Monoclinic SnSi5Ge5C from first principles

SnSi5Ge5C was modelled from SnSi5Ge6 (Pm; itself made from SiGe by substitution) by replacing 16.7% of the Ge by C in an ordered pattern.

PBEsol: plane-wave DFT (our DFT code), gave the structure
PET-MAD-S 1.6: machine-learned potential, relaxed for itself

Computing times, on virtual CPUs of a shared Intel Xeon (Granite Rapids) server
Method | k-points | One run
PBEsol (our DFT code) | 5×8×3 | 2.5 min on 1 CPU
LAK (VASP) | 5×8×3 | not given
PET-MAD-S 1.6 | n/a | under 1 s on 1 CPU
One run is the wall time to compute the 12-atom cell from scratch, at fixed geometry with those k-points, plus any analysis of its bands, orbitals and charges, which differs between methods.

The density of states is a broadened average over interpolated bands, and can be 20% or more from the value at the Fermi level itself. The formation energy's elemental references include diamond-cubic C.

data_SnSi5Ge5C
_symmetry_space_group_name_H-M 'Pm'
_symmetry_Int_Tables_number 6
_cell_length_a 6.659
_cell_length_b 3.822
_cell_length_c 9.525
_cell_angle_alpha 90
_cell_angle_beta 90.21
_cell_angle_gamma 90
loop_
_atom_site_label
_atom_site_fract_x
_atom_site_fract_y
_atom_site_fract_z
Si1 0.0412 0 0.0113
Si2 0.4592 0.5 0.0097
Si3 0.668 0 0.3331
Si4 0.833 0.5 0.6789
Si5 0.3307 0 0.6644
C1 0.1728 0.5 0.0622
Ge1 0.6665 0 0.0825
Ge2 0.8234 0.5 0.4264
Ge3 0.0058 0 0.7614
Ge4 0.3446 0 0.4171
Ge5 0.4938 0.5 0.7581
Sn1 0.1611 0.5 0.295

At 0 K, PBEsol finds a vibration that is very soft or unstable. In PBEsol it is unstable against its elements.

Formation energy (eV/atom): PBEsol gives 0.220, PET-MAD-S 1.6 gives 0.219
Volume per atom (Å³): PBEsol gives 20.20, PET-MAD-S 1.6 gives 20.31
Bulk modulus (GPa): PET-MAD-S 1.6 gives 82
Density of states within 0.4 eV of E_F (states/eV per atom): PBEsol gives 0.12

It has no band gap in PBEsol.